Computed properties of Sc6In2CN (P4/mmm)

Sc6In2CN was derived from Sc3InN (Pm-3m) by making a 1 + 1 superlattice of N and C (001) planes.

Structure relaxed by r2SCAN in the program VASP. Relaxed separately: PBEsol (VASP) and the machine-learned potential MACE-MPA-0.

Computing times, on virtual CPUs of a shared Intel Xeon server
Method | k-points | One run
r2SCAN (VASP) | 7×7×4 | not given
r2SCAN (GPAW) | 7×7×4 | 26 min on 8 CPUs
PBEsol (VASP) | 7×7×4 | not given
mBEEF (VASP) | 7×7×4 | not given
SCAN (VASP) | 7×7×4 | not given
MACE-MPA-0 | n/a | under 1 s on 1 CPU
One run is the wall time to compute the 10-atom cell from scratch, at fixed geometry with those k-points, plus any analysis of its bands, orbitals and charges, which differs between methods.

The formation energy's elemental references include diamond-cubic C. The density of states is a broadened average over interpolated bands, and can be 20% or more from the value at the Fermi level itself.

Property | Method and value
Formation energy (eV/atom) | r2SCAN gives −1.075, PBEsol gives −0.987, MACE-MPA-0 gives −0.921
Volume per atom (Å³) | r2SCAN gives 18.31, PBEsol gives 17.78, MACE-MPA-0 gives 18.35
Bulk modulus (GPa) | MACE-MPA-0 gives 97
Density of states within 0.4 eV of E_F (states/eV per atom) | r2SCAN gives 0.36, PBEsol gives 0.37

It has no band gap in r2SCAN, and the states at the Fermi level are mainly Sc d.

At 0 K, MACE-MPA-0 finds no imaginary vibration in a supercell of 40 atoms.

data_Sc6In2CN
_symmetry_space_group_name_H-M 'P4/mmm'
_symmetry_Int_Tables_number 123
_cell_length_a 4.507
_cell_length_b 4.507
_cell_length_c 9.013
_cell_angle_alpha 90
_cell_angle_beta 90
_cell_angle_gamma 90
loop_
_atom_site_label
_atom_site_fract_x
_atom_site_fract_y
_atom_site_fract_z
C1 0.5 0.5 0
N1 0.5 0.5 0.5
Sc1 0 0.5 0
Sc2 0 0.5 0.5
Sc3 0.5 0.5 0.2514
In1 0 0 0.252